Relaxed structures: Ga2PAs

One point defect at a time was put into Ga2PAs: As-on-P antisite; P-on-As antisite; H interstitial. The perfect cell has 32 atoms. Its lattice was held, and the atoms relaxed.

A neutral As-on-P antisite in Ga2PAs (P-4m2), 32-atom cell, relaxed in PBE (VASP):
{"group": "I-42m", "cell": {"a": 11.251, "c": 11.256}, "sites": [["As", "2b", 0, 0, 0.5], ["As", "16j", 0.0001, 0.251, 0.2491], ["Ga", "8i", 0.1244, 0.1244, 0.1203], ["Ga", "8i", 0.1287, 0.1287, 0.6237], ["Ga", "16j", 0.1246, 0.3752, 0.3802], ["P", "2a", 0, 0, 0], ["P", "4c", 0, 0.5, 0], ["P", "8i", 0.2488, 0.2488, 0]]}

A neutral P-on-As antisite in Ga2PAs (P-4m2), 32-atom cell, relaxed in PBE (VASP):
{"group": "I-42m", "cell": {"a": 11.251, "c": 11.256}, "sites": [["As", "2b", 0, 0, 0.5], ["As", "4c", 0, 0.5, 0], ["As", "8i", 0.2492, 0.2492, 0.0001], ["Ga", "8i", 0.1217, 0.1217, 0.1259], ["Ga", "8i", 0.1254, 0.1254, 0.6299], ["Ga", "16j", 0.1251, 0.3743, 0.3698], ["P", "2a", 0, 0, 0], ["P", "16j", 0, 0.249, 0.7512]]}

A neutral H interstitial in Ga2PAs (P-4m2), 32-atom cell, spin-polarized, relaxed in PBE (VASP):
33
Lattice="-7.9557 0 5.6279 0 -7.9557 5.6279 7.9557 0 5.6279" pbc="T T T"
As -0.02 -4.022 2.87
Ga -2 -3.99 4.315
Ga 1.993 -3.956 4.293
Ga 1.993 -0.006 4.293
P -5.587 -1.981 5.388
P 1.992 -5.95 5.642
P -1.929 -1.981 5.631
P 1.969 -1.981 5.641
P 5.868 -1.981 5.618
P -1.996 -5.965 5.653
H -6.789 -1.981 6.289
Ga -0.008 -5.945 6.987
Ga -3.851 -1.981 7.011
Ga 0.016 -1.981 7.001
Ga 3.924 -1.981 6.996
Ga 7.57 -1.981 7.234
As -3.947 -7.933 8.427
As 3.976 -7.945 8.45
As -3.98 -3.973 8.45
As 4.009 -3.985 8.427
As -0.02 -7.896 8.497
As -0.002 -3.965 8.463
Ga -5.928 -7.876 9.848
Ga 2.028 -4.042 9.848
Ga -2 -7.928 9.942
Ga 5.957 -7.932 9.919
Ga -1.999 -3.986 9.919
P -1.996 -5.953 11.281
P 1.992 -5.968 11.27
Ga -3.973 -5.962 12.615
Ga -0.008 -5.973 12.615
Ga 3.982 -5.956 12.615
As -0.002 -7.953 14.091
